Relaxed structures: Ga3AlPAs3

Biaxial strain was applied to Ga3AlPAs3 in the (0001) plane. Positive strain is tensile. Indices refer to the conventional cell of the ordered crystal (R3m). The atoms and the rest of the lattice relaxed, so that the only stress is the imposed one.

Ga3AlPAs3 (R3m), -1% biaxial strain in the (0001) plane, relaxed in PBEsol (VASP):
{"group": "R3m", "cell": {"a": 3.927, "c": 39.07}, "sites": [["Al", "3a", 0, 0, 0.0007], ["As", "3a", 0, 0, 0.0636], ["As", "3a", 0, 0, 0.3121], ["As", "3a", 0, 0, 0.561], ["Ga", "3a", 0, 0, 0.2495], ["Ga", "3a", 0, 0, 0.4983], ["Ga", "3a", 0, 0, 0.7523], ["P", "3a", 0, 0, 0.8125]]}

Ga3AlPAs3 (R3m), +1% biaxial strain in the (0001) plane, relaxed in PBEsol (VASP):
{"group": "R3m", "cell": {"a": 4.006, "c": 38.699}, "sites": [["Al", "3a", 0, 0, 0.0003], ["As", "3a", 0, 0, 0.0639], ["As", "3a", 0, 0, 0.3126], ["As", "3a", 0, 0, 0.5614], ["Ga", "3a", 0, 0, 0.2492], ["Ga", "3a", 0, 0, 0.498], ["Ga", "3a", 0, 0, 0.7518], ["P", "3a", 0, 0, 0.8128]]}

Ga3AlPAs3 (R3m), +2% biaxial strain in the (0001) plane, relaxed in PBEsol (VASP):
{"group": "R3m", "cell": {"a": 4.046, "c": 38.523}, "sites": [["Al", "3a", 0, 0, 0.9998], ["As", "3a", 0, 0, 0.4384], ["As", "3a", 0, 0, 0.6872], ["As", "3a", 0, 0, 0.936], ["Ga", "3a", 0, 0, 0.2484], ["Ga", "3a", 0, 0, 0.5021], ["Ga", "3a", 0, 0, 0.751], ["P", "3a", 0, 0, 0.1871]]}

Ga3AlPAs3 (R3m), +2% biaxial strain in the (0001) plane, other dimensions held, relaxed in PBEsol (VASP):
{"group": "R3m", "cell": {"a": 4.046, "c": 38.881}, "sites": [["Al", "3a", 0, 0, 0.9997], ["As", "3a", 0, 0, 0.4385], ["As", "3a", 0, 0, 0.6873], ["As", "3a", 0, 0, 0.9361], ["Ga", "3a", 0, 0, 0.2482], ["Ga", "3a", 0, 0, 0.502], ["Ga", "3a", 0, 0, 0.7509], ["P", "3a", 0, 0, 0.1873]]}
